Relaxed structures: Sr3Fe2SnO9

One point defect at a time was put into Sr3Fe2SnO9: Sn-on-Fe antisite; Sr vacancy (site 1 of 2). The perfect cell has 45 atoms. Its lattice was held, and the atoms relaxed.

Sr3Fe2SnO9 (P-3), spin-polarized, relaxed in r2SCAN+rVV10:
{"group": "P-3", "cell": {"a": 5.514, "c": 6.759}, "sites": [["Fe", "2d", "1/3", "2/3", 0.8387], ["O", "3e", 0, 0.5, 0], ["O", "6g", 0.1712, 0.8286, 0.6755], ["Sn", "1b", 0, 0, 0.5], ["Sr", "1a", 0, 0, 0], ["Sr", "2d", "1/3", "2/3", 0.3266]]}

A neutral Sn-on-Fe antisite in Sr3Fe2SnO9 (P-3), 45-atom cell, spin-polarized, relaxed in r2SCAN:
{"group": "R3", "cell": {"a": 9.578, "c": 20.338}, "sites": [["Fe", "3a", 0, 0, 0.2791], ["Fe", "3a", 0, 0, 0.9469], ["Fe", "9b", 0.0029, 0.334, 0.0548], ["O", "9b", 0.0012, 0.4966, 0.7728], ["O", "9b", 0.0022, 0.4982, 0.109], ["O", "9b", 0.0035, 0.1644, 0.999], ["O", "9b", 0.0059, 0.1785, 0.6691], ["O", "9b", 0.1619, 0.1601, 0.8911], ["O", "9b", 0.1627, 0.3381, 0.7762], ["O", "9b", 0.1628, 0.1599, 0.2248], ["O", "9b", 0.1656, 0.0009, 0.3331], ["O", "9b", 0.1705, 0.6771, 0.2234], ["Sn", "3a", 0, 0, 0.6139], ["Sn", "9b", 0.0023, 0.6683, 0.8328], ["Sr", "3a", 0, 0, 0.1084], ["Sr", "3a", 0, 0, 0.4398], ["Sr", "3a", 0, 0, 0.78], ["Sr", "9b", 0.0001, 0.6611, 0.6669], ["Sr", "9b", 0.0003, 0.3391, 0.5577]]}

A neutral Sn-on-Fe antisite in Sr3Fe2SnO9 (P-3), 45-atom cell, spin-polarized, relaxed in PBEsol:
{"group": "R3", "cell": {"a": 9.516, "c": 20.24}, "sites": [["Fe", "3a", 0, 0, 0.2799], ["Fe", "3a", 0, 0, 0.9481], ["Fe", "9b", 0.0001, 0.338, 0.7203], ["O", "9b", 0.0031, 0.1679, 0.3331], ["O", "9b", 0.0075, 0.169, 0.0002], ["O", "9b", 0.0135, 0.1834, 0.6696], ["O", "9b", 0.1614, 0.3404, 0.7766], ["O", "9b", 0.1619, 0.3335, 0.4411], ["O", "9b", 0.1638, 0.3353, 0.105], ["O", "9b", 0.1643, 0.1568, 0.225], ["O", "9b", 0.166, 0.1572, 0.8921], ["O", "9b", 0.1773, 0.689, 0.2229], ["Sn", "3a", 0, 0, 0.6143], ["Sn", "9b", 0.0001, 0.6648, 0.4992], ["Sr", "3a", 0, 0, 0.1091], ["Sr", "3a", 0, 0, 0.4395], ["Sr", "3a", 0, 0, 0.7802], ["Sr", "9b", 0.0061, 0.672, 0.0001], ["Sr", "9b", 0.0076, 0.3337, 0.8911]]}

A neutral Sn-on-Fe antisite in Sr3Fe2SnO9 (P-3), 45-atom cell, spin-polarized, relaxed in r2SCAN+rVV10:
{"group": "R3", "cell": {"a": 9.55, "c": 20.277}, "sites": [["Fe", "3a", 0, 0, 0.2792], ["Fe", "3a", 0, 0, 0.9468], ["Fe", "9b", 0.0034, 0.3349, 0.0548], ["O", "9b", 0.0018, 0.4987, 0.1094], ["O", "9b", 0.0026, 0.4973, 0.7729], ["O", "9b", 0.0028, 0.1625, 0.9983], ["O", "9b", 0.006, 0.1788, 0.6691], ["O", "9b", 0.1607, 0.16, 0.8908], ["O", "9b", 0.1615, 0.3383, 0.7756], ["O", "9b", 0.1638, 0.16, 0.225], ["O", "9b", 0.1664, 0.4986, 0.0008], ["O", "9b", 0.1704, 0.6771, 0.2233], ["Sn", "3a", 0, 0, 0.614], ["Sn", "9b", 0.0034, 0.669, 0.8328], ["Sr", "3a", 0, 0, 0.108], ["Sr", "3a", 0, 0, 0.4407], ["Sr", "3a", 0, 0, 0.78], ["Sr", "9b", 0.001, 0.6617, 0.6669], ["Sr", "9b", 0.0011, 0.3386, 0.5575]]}

A neutral Sr vacancy (site 1 of 2) in Sr3Fe2SnO9 (P-3), 45-atom cell, spin-polarized, relaxed in r2SCAN:
{"group": "R-3", "cell": {"a": 9.578, "c": 20.338}, "sites": [["Fe", "18f", 0.0015, 0.3367, 0.6129], ["O", "9e", 0, 0.5, 0], ["O", "18f", 0.0016, 0.1823, 0.8876], ["O", "18f", 0.003, 0.8305, 0.4406], ["O", "18f", 0.0048, 0.1718, 0.2255], ["O", "18f", 0.0086, 0.5052, 0.3338], ["Sn", "3b", 0, 0, 0.5], ["Sn", "6c", 0, 0, 0.1632], ["Sr", "6c", 0, 0, 0.3324], ["Sr", "18f", 0, 0.6685, 0.8933]]}

A neutral Sr vacancy (site 1 of 2) in Sr3Fe2SnO9 (P-3), 45-atom cell, spin-polarized, relaxed in PBEsol:
{"group": "R-3", "cell": {"a": 9.516, "c": 20.24}, "sites": [["Fe", "18f", 0.0009, 0.3363, 0.6135], ["O", "9e", 0, 0.5, 0], ["O", "18f", 0.0017, 0.1846, 0.8875], ["O", "18f", 0.0042, 0.8305, 0.4399], ["O", "18f", 0.0052, 0.1722, 0.2264], ["O", "18f", 0.0076, 0.5045, 0.3337], ["Sn", "3b", 0, 0, 0.5], ["Sn", "6c", 0, 0, 0.1629], ["Sr", "6c", 0, 0, 0.3324], ["Sr", "18f", 0.0002, 0.6681, 0.8935]]}

A neutral Sr vacancy (site 1 of 2) in Sr3Fe2SnO9 (P-3), 45-atom cell, spin-polarized, relaxed in r2SCAN+rVV10:
{"group": "R-3", "cell": {"a": 9.55, "c": 20.277}, "sites": [["Fe", "18f", 0.0006, 0.6626, 0.3872], ["O", "9e", 0, 0.5, 0], ["O", "18f", 0.0005, 0.8292, 0.4402], ["O", "18f", 0.0019, 0.1827, 0.8881], ["O", "18f", 0.0074, 0.1729, 0.2245], ["O", "18f", 0.0089, 0.5088, 0.335], ["Sn", "3b", 0, 0, 0.5], ["Sn", "6c", 0, 0, 0.1624], ["Sr", "6c", 0, 0, 0.3324], ["Sr", "18f", 0.0009, 0.3354, 0.7738]]}
